Relaxed structures: BiAlO3

Hydrostatic pressure was applied to BiAlO3. The atoms and the lattice relaxed at each pressure.

BiAlO3 (R3c), at 2.5 GPa, relaxed in PBEsol (GPAW):
{"group": "R3c", "cell": {"a": 5.35, "c": 13.188}, "sites": [["Al", "6a", 0, 0, 0.2787], ["Bi", "6a", 0, 0, 0.0076], ["O", "18b", 0.0108, 0.458, 0.0391]]}

BiAlO3 (R3c), at 2.5 GPa, relaxed in PBE (CP2K):
{"group": "R3c", "cell": {"a": 5.41, "c": 13.346}, "sites": [["Al", "6a", 0, 0, 0.2215], ["Bi", "6a", 0, 0, 0.491], ["O", "18b", 0.1277, 0.3424, 0.2947]]}

BiAlO3 (R3c), at 5 GPa, relaxed in PBEsol (GPAW):
{"group": "R3c", "cell": {"a": 5.327, "c": 13.089}, "sites": [["Al", "6a", 0, 0, 0.2212], ["Bi", "6a", 0, 0, 0.4906], ["O", "18b", 0.1237, 0.3437, 0.2949]]}

BiAlO3 (R3c), at 5 GPa, relaxed in PBE (CP2K):
{"group": "R3c", "cell": {"a": 5.385, "c": 13.24}, "sites": [["Al", "6a", 0, 0, 0.2213], ["Bi", "6a", 0, 0, 0.4891], ["O", "18b", 0.1273, 0.3419, 0.2954]]}

BiAlO3 (R3c), at 10 GPa, relaxed in PBEsol (GPAW):
{"group": "R3c", "cell": {"a": 5.287, "c": 12.917}, "sites": [["Al", "6a", 0, 0, 0.2211], ["Bi", "6a", 0, 0, 0.4872], ["O", "18b", 0.1223, 0.3426, 0.2961]]}

BiAlO3 (R3c), at 10 GPa, relaxed in PBE (CP2K):
{"group": "R3c", "cell": {"a": 5.339, "c": 13.052}, "sites": [["Al", "6a", 0, 0, 0.221], ["Bi", "6a", 0, 0, 0.4852], ["O", "18b", 0.1264, 0.3407, 0.2968]]}
